Relaxed structures: Sb2Se5

In Sb2Se5, every Se atom was replaced by S or Te. Each began in the structure of Sb2Se5, and the atoms and the lattice relaxed within its symmetry.

Sb2Se5 (Fdd2), relaxed in BLYP (SIESTA) (doubtful: it relaxed to a cell whose proportions differ from the given one's by over 8%):
{"group": "Fdd2", "cell": {"a": 14.56, "b": 31.652, "c": 5.313}, "sites": [["Sb", "16b", 0.0511, 0.3825, 0.5423], ["Se", "8a", 0, 0, 0.3389], ["Se", "16b", 0.0696, 0.0517, 0.0566], ["Se", "16b", 0.1023, 0.1601, 0.8878]]}

Sb2S5 (Fdd2), relaxed in TM (VASP) (doubtful: it relaxed to a cell whose proportions differ from the given one's by over 8%):
{"group": "Fdd2", "cell": {"a": 11.767, "b": 27.814, "c": 6.051}, "sites": [["S", "8a", 0, 0, 0.2738], ["S", "16b", 0.0725, 0.4028, 0.1642], ["S", "16b", 0.1135, 0.0356, 0.0713], ["Sb", "16b", 0.0046, 0.1109, 0.0337]]}

Sb2S5 (Fdd2), relaxed in BLYP (SIESTA):
{"group": "Fdd2", "cell": {"a": 13.069, "b": 30.031, "c": 5.894}, "sites": [["S", "8a", 0, 0, 0.28], ["S", "16b", 0.095, 0.0396, 0.0664], ["S", "16b", 0.0975, 0.4017, 0.1602], ["Sb", "16b", 0.0095, 0.3886, 0.5394]]}

Sb2Te5 (Fdd2), unstable to distortion according to a learned potential, relaxed in PBEsol (our DFT code):
{"group": "Fdd2", "cell": {"a": 15.499, "b": 34.06, "c": 4.106}, "sites": [["Sb", "16b", 0.0777, 0.3866, 0.55], ["Te", "8a", 0, 0, 0.5205], ["Te", "16b", 0.0622, 0.0567, 0.0352], ["Te", "16b", 0.0707, 0.174, 0.8106]]}

Sb2Te5 (Fdd2), unstable to distortion according to a learned potential, relaxed in TM (VASP):
{"group": "Fdd2", "cell": {"a": 15.669, "b": 34.519, "c": 4.009}, "sites": [["Sb", "16b", 0.0944, 0.3908, 0.5692], ["Te", "8a", 0, 0, 0.5092], ["Te", "16b", 0.0515, 0.0587, 0.0098], ["Te", "16b", 0.0578, 0.1785, 0.8224]]}

Sb2Te5 (Fdd2), unstable to distortion according to a learned potential, relaxed in r2SCAN (our DFT code):
{"group": "Fdd2", "cell": {"a": 16.565, "b": 35.914, "c": 4.082}, "sites": [["Sb", "16b", 0.0971, 0.3945, 0.5504], ["Te", "8a", 0, 0, 0.5263], ["Te", "16b", 0.0423, 0.0577, 0.042], ["Te", "16b", 0.0596, 0.178, 0.8004]]}

Sb2Te5 (Fdd2), unstable to distortion according to a learned potential, relaxed in r2SCAN0 (our DFT code) (doubtful: it relaxed to a cell whose proportions differ from the given one's by over 8%):
{"group": "Fdd2", "cell": {"a": 17.364, "b": 36.041, "c": 4.035}, "sites": [["Sb", "16b", 0.092, 0.3954, 0.5534], ["Te", "8a", 0, 0, 0.4965], ["Te", "16b", 0.0392, 0.0578, 0.0545], ["Te", "16b", 0.0697, 0.178, 0.7999]]}

Sb2Te5 (Fdd2), unstable to distortion according to a learned potential, relaxed in BLYP (SIESTA):
{"group": "Fdd2", "cell": {"a": 16.992, "b": 36.604, "c": 4.301}, "sites": [["Sb", "16b", 0.076, 0.3903, 0.5437], ["Te", "8a", 0, 0, 0.5175], ["Te", "16b", 0.055, 0.0557, 0.0533], ["Te", "16b", 0.0759, 0.1717, 0.8004]]}
